Relaxed structures: LiAsF6

Shear strain was applied to LiAsF6 between [11-20] and [1-100]. The strain is the decrease of the right angle between them, in hundredths of a radian. Indices refer to the conventional cell of the ordered crystal (R-3). Only the atoms relaxed in the strained cells.

LiAsF6 (R-3), relaxed in PBEsol+D3(BJ) (GPAW):
{"group": "R-3", "cell": {"a": 4.846, "c": 13.149}, "sites": [["As", "3a", 0, 0, 0], ["F", "18f", 0.0195, 0.7141, 0.0774], ["Li", "3b", 0, 0, 0.5]]}

LiAsF6 (R-3), +1.12% shear strain between [11-20] and [1-100], relaxed in PBEsol (Quantum ESPRESSO) (doubtful):
{"group": "P-1", "cell": {"a": 5.048, "b": 5.073, "c": 5.276, "alpha": 61.47, "beta": 61.52, "gamma": 60.48}, "sites": [["As", "1a", 0, 0, 0], ["F", "2i", 0.1243, 0.7724, 0.7678], ["F", "2i", 0.2285, 0.6665, 0.2319], ["F", "2i", 0.336, 0.127, 0.7672], ["Li", "1h", 0.5, 0.5, 0.5]]}

LiAsF6 (R-3), +2.25% shear strain between [11-20] and [1-100], relaxed in PBEsol (Quantum ESPRESSO) (doubtful):
{"group": "P-1", "cell": {"a": 5.024, "b": 5.073, "c": 5.268, "alpha": 61.62, "beta": 61.73, "gamma": 60.97}, "sites": [["As", "1a", 0, 0, 0], ["F", "2i", 0.1219, 0.7736, 0.7679], ["F", "2i", 0.2281, 0.6676, 0.2314], ["F", "2i", 0.3373, 0.1274, 0.7667], ["Li", "1h", 0.5, 0.5, 0.5]]}

LiAsF6 (R-3), +3.38% shear strain between [11-20] and [1-100], relaxed in PBEsol (Quantum ESPRESSO) (doubtful):
{"group": "P-1", "cell": {"a": 4.999, "b": 5.074, "c": 5.26, "alpha": 61.78, "beta": 61.94, "gamma": 61.46}, "sites": [["As", "1a", 0, 0, 0], ["F", "2i", 0.1197, 0.7748, 0.768], ["F", "2i", 0.2277, 0.6689, 0.231], ["F", "2i", 0.3385, 0.128, 0.7661], ["Li", "1h", 0.5, 0.5, 0.5]]}

LiAsF6 (R-3), +3.38% shear strain between [11-20] and [1-100], relaxed in PBEsol+D3(BJ) (GPAW):
{"group": "P-1", "cell": {"a": 4.775, "b": 4.846, "c": 5.178, "alpha": 62.69, "beta": 62.85, "gamma": 61.46}, "sites": [["As", "1a", 0, 0, 0], ["F", "2i", 0.091, 0.775, 0.7681], ["F", "2i", 0.2267, 0.6408, 0.2305], ["F", "2i", 0.3662, 0.0995, 0.7662], ["Li", "1h", 0.5, 0.5, 0.5]]}
